Relaxed structures: TaPt3

In TaPt3, a fraction x of the Ta atoms was replaced by Nb. Every composition used one cell of 16 atoms with 4 of these sites, and the atoms and the lattice relaxed.

TaPt3 (Pmmn), relaxed in r2SCAN:
{"group": "Pmmn", "origin": 2, "cell": {"a": 4.584, "b": 5.566, "c": 4.888}, "sites": [["Pt", "2b", 0.25, 0.75, 0.1586], ["Pt", "4e", 0.25, 0.5001, 0.6663], ["Ta", "2a", 0.25, 0.25, 0.1602]]}

Ta3NbPt12 (Fmm2), relaxed in PBEsol:
{"group": "Fmm2", "cell": {"a": 9.112, "b": 11.083, "c": 9.74}, "sites": [["Nb", "4a", 0, 0, 0.9199], ["Pt", "8c", 0, 0.1249, 0.167], ["Pt", "8c", 0, 0.1252, 0.667], ["Pt", "8c", 0, 0.25, 0.4201], ["Pt", "8d", 0.2495, 0, 0.58], ["Pt", "16e", 0.2496, 0.125, 0.333], ["Ta", "4a", 0, 0, 0.4196], ["Ta", "8b", 0.25, 0.25, 0.0802]]}

TaNbPt6 (Pmm2), relaxed in r2SCAN:
{"group": "Pmm2", "cell": {"a": 4.586, "b": 5.57, "c": 4.891}, "sites": [["Nb", "1d", 0.5, 0.5, 0.1597], ["Pt", "1b", 0, 0.5, 0.8406], ["Pt", "1c", 0.5, 0, 0.1589], ["Pt", "2g", 0, 0.2499, 0.3341], ["Pt", "2h", 0.5, 0.2496, 0.666], ["Ta", "1a", 0, 0, 0.8406]]}

TaNbPt6 (Pmm2), relaxed in PBEsol:
{"group": "Pmm2", "cell": {"a": 4.556, "b": 5.542, "c": 4.87}, "sites": [["Nb", "1d", 0.5, 0.5, 0.1604], ["Pt", "1b", 0, 0.5, 0.8398], ["Pt", "1c", 0.5, 0, 0.1601], ["Pt", "2g", 0, 0.25, 0.3341], ["Pt", "2h", 0.5, 0.2499, 0.6659], ["Ta", "1a", 0, 0, 0.8398]]}

TaNb3Pt12 (Fmm2), relaxed in PBEsol:
{"group": "Fmm2", "cell": {"a": 9.112, "b": 11.085, "c": 9.741}, "sites": [["Nb", "4a", 0, 0, 0.5799], ["Nb", "8b", 0.25, 0.25, 0.42], ["Pt", "8c", 0, 0.1248, 0.3328], ["Pt", "8c", 0, 0.1252, 0.8329], ["Pt", "8c", 0, 0.25, 0.0802], ["Pt", "8d", 0.2495, 0, 0.9198], ["Pt", "16e", 0.2496, 0.125, 0.1672], ["Ta", "4a", 0, 0, 0.0801]]}

NbPt3 (Pmmn), relaxed in r2SCAN:
{"group": "Pmmn", "origin": 2, "cell": {"a": 4.59, "b": 5.571, "c": 4.894}, "sites": [["Nb", "2a", 0.25, 0.25, 0.1588], ["Pt", "2b", 0.25, 0.75, 0.1595], ["Pt", "4e", 0.25, 0.5002, 0.6655]]}

NbPt3 (Pmmn), relaxed in PBEsol:
{"group": "Pmmn", "origin": 2, "cell": {"a": 4.556, "b": 5.543, "c": 4.871}, "sites": [["Nb", "2a", 0.25, 0.25, 0.1597], ["Pt", "2b", 0.25, 0.75, 0.1605], ["Pt", "4e", 0.25, 0.5, 0.6655]]}
